Relaxed structures: AgScNb2O7

In AgScNb2O7 at 2.5 GPa, every Nb atom was replaced by P, Sb or Bi. Each began in the structure of AgScNb2O7, and the atoms and the lattice relaxed at 2.5 GPa within its symmetry.

AgScP2O7 (I-4m2), at 2.5 GPa, relaxed in PBEsol (Quantum ESPRESSO):
{"group": "I-4m2", "cell": {"a": 3.304, "c": 20.634}, "sites": [["Ag", "2d", 0, 0.5, 0.75], ["O", "2b", 0, 0, 0.5], ["O", "4e", 0, 0, 0.3247], ["O", "4f", 0, 0.5, 0.0798], ["O", "4f", 0, 0.5, 0.5811], ["P", "4e", 0, 0, 0.3976], ["Sc", "2a", 0, 0, 0]]}

AgScSb2O7 (I-4m2), at 2.5 GPa, relaxed in PBEsol (Quantum ESPRESSO):
{"group": "I-4m2", "cell": {"a": 3.85, "c": 20.192}, "sites": [["Ag", "2d", 0, 0.5, 0.75], ["O", "2b", 0, 0, 0.5], ["O", "4e", 0, 0, 0.3063], ["O", "4f", 0, 0.5, 0.0728], ["O", "4f", 0, 0.5, 0.5739], ["Sb", "4e", 0, 0, 0.3985], ["Sc", "2a", 0, 0, 0]]}

AgScBi2O7 (I-4m2), at 2.5 GPa, relaxed in PBEsol (Quantum ESPRESSO):
{"group": "I-4m2", "cell": {"a": 3.99, "c": 20.32}, "sites": [["Ag", "2d", 0, 0.5, 0.75], ["Bi", "4e", 0, 0, 0.3932], ["O", "2b", 0, 0, 0.5], ["O", "4e", 0, 0, 0.2935], ["O", "4f", 0, 0.5, 0.07], ["O", "4f", 0, 0.5, 0.5714], ["Sc", "2a", 0, 0, 0]]}
